Relaxed structures: Ga2Al2SiO8

Films of Ga2Al2SiO8 with (001) faces were cut to different thicknesses. Each has the bulk's composition, and bare surfaces. Indices refer to the conventional cell of the ordered crystal (C2/m). The in-plane lattice was held at the bulk's, and all atoms relaxed.

Ga2Al2SiO8 (C2/m), relaxed in PBE (VASP):
{"group": "C2/m", "cell": {"a": 12.138, "b": 2.919, "c": 9.272, "beta": 126.08}, "sites": [["Al", "4i", 0.2464, 0, 0.6411], ["Ga", "4i", 0.0407, 0.5, 0.7208], ["O", "4i", 0.0608, 0.5, 0.9358], ["O", "4i", 0.1203, 0, 0.6981], ["O", "4i", 0.1493, 0.5, 0.4654], ["O", "4i", 0.1529, 0, 0.2134], ["Si", "2a", 0, 0, 0]]}

The (001) surface of Ga2Al2SiO8 (C2/m), 7.5 Å film, relaxed in PBE (VASP):
13
Lattice="2.9194 0 0 -1.4597 6.0691 0 0 0 19.9765" pbc="T T F"
O 1.46 5.55 6.562
O 0 2.668 7.212
Ga 1.46 3.914 7.343
Al 0 0.84 7.677
O 1.46 0.687 8.713
O 1.46 4.617 9.181
Si 0 5.46 9.988
O 0 0.234 10.795
O 0 4.164 11.263
Al 1.46 4.011 12.3
Ga 0 0.938 12.634
O 1.46 2.183 12.764
O 1.46 5.37 13.415

The (001) surface of Ga2Al2SiO8 (C2/m), 15.0 Å film, relaxed in PBE (VASP):
26
Lattice="2.9194 0 0 -1.4597 6.0691 0 0 0 27.4709" pbc="T T F"
O 1.46 5.522 6.532
O 0 2.691 7.217
Ga 1.46 3.93 7.39
Al 0 0.85 7.594
O 1.46 0.672 8.598
O 1.46 4.63 9.267
Si 0 5.573 9.985
O 0 0.497 10.598
O 0 4.71 11.507
Ga 0 1.447 12.167
O 1.46 2.526 12.31
Al 1.46 4.372 12.637
O 0 0.096 13.489
O 0 4.147 13.981
Al 0 5.94 14.834
O 1.46 1.717 15.161
Ga 0 2.796 15.304
O 1.46 5.602 15.963
O 0 3.746 16.873
Si 1.46 4.739 17.486
O 0 5.682 18.204
O 1.46 3.57 18.873
Al 0 3.393 19.877
Ga 1.46 0.313 20.081
O 0 1.552 20.254
O 0 4.789 20.939

The (001) surface of Ga2Al2SiO8 (C2/m), 22.5 Å film, relaxed in PBE (VASP):
39
Lattice="2.9194 0 0 -1.4597 6.0691 0 0 0 34.9654" pbc="T T F"
O 1.46 5.508 6.528
O 0 2.679 7.214
Ga 1.46 3.917 7.389
Al 0 0.837 7.587
O 1.46 0.66 8.589
O 1.46 4.619 9.268
Si 0 5.567 9.982
O 0 0.496 10.586
O 0 4.716 11.511
Ga 0 1.463 12.144
O 1.46 2.534 12.297
Al 1.46 4.371 12.642
O 0 0.122 13.475
O 0 4.15 13.981
Al 0 5.971 14.797
O 1.46 1.753 15.204
Ga 0 2.85 15.37
O 1.46 5.555 15.889
O 0 3.767 16.99
Si 1.46 4.852 17.483
O 0 5.936 17.975
O 1.46 4.148 19.076
Ga 1.46 0.784 19.595
O 0 1.881 19.761
Al 0 3.732 20.168
O 0 5.553 20.984
O 1.46 3.512 21.491
Al 1.46 5.332 22.323
O 0 1.101 22.669
Ga 1.46 2.171 22.821
O 0 4.987 23.454
O 1.46 3.138 24.379
Si 0 4.136 24.983
O 1.46 5.084 25.697
O 0 2.975 26.376
Al 1.46 2.797 27.379
Ga 1.46 5.786 27.576
O 1.46 0.955 27.751
O 1.46 4.195 28.438
